Relaxed structures: Cu2NiO3

A uniaxial stress strained Cu2NiO3 along [110]. Positive strain is tensile. The atoms and the rest of the lattice relaxed, so that the only stress is the imposed one.

Cu2NiO3 (P42/mmc), -1.2% uniaxial strain along [110], relaxed in PBE (GPAW):
{"group": "Cccm", "cell": {"a": 4.061, "b": 4.147, "c": 15.475}, "sites": [["Cu", "8k", 0.25, 0.25, 0.1651], ["Ni", "4f", 0.25, 0.25, 0.5], ["O", "4b", 0, 0.5, 0.25], ["O", "8j", 0, 0.5, 0.0792]]}

Cu2NiO3 (P42/mmc), +1.2% uniaxial strain along [110], relaxed in PBE (GPAW):
{"group": "Cccm", "cell": {"a": 4.072, "b": 4.16, "c": 15.441}, "sites": [["Cu", "8k", 0.25, 0.25, 0.1651], ["Ni", "4f", 0.25, 0.25, 0.5], ["O", "4b", 0, 0.5, 0.25], ["O", "8j", 0, 0.5, 0.0793]]}

Cu2NiO3 (P42/mmc), +2.4% uniaxial strain along [110], relaxed in PBE (GPAW):
{"group": "Cccm", "cell": {"a": 4.035, "b": 4.209, "c": 15.425}, "sites": [["Cu", "8k", 0.25, 0.25, 0.1651], ["Ni", "4f", 0.25, 0.25, 0.5], ["O", "4b", 0, 0.5, 0.25], ["O", "8j", 0, 0.5, 0.0793]]}

Cu2NiO3 (P42/mmc), +2.4% uniaxial strain along [110], other dimensions held, relaxed in PBE (GPAW):
{"group": "Cccm", "cell": {"a": 4.11, "b": 4.209, "c": 15.458}, "sites": [["Cu", "8k", 0.25, 0.25, 0.1651], ["Ni", "4f", 0.25, 0.25, 0.5], ["O", "4b", 0, 0.5, 0.25], ["O", "8j", 0, 0.5, 0.0793]]}
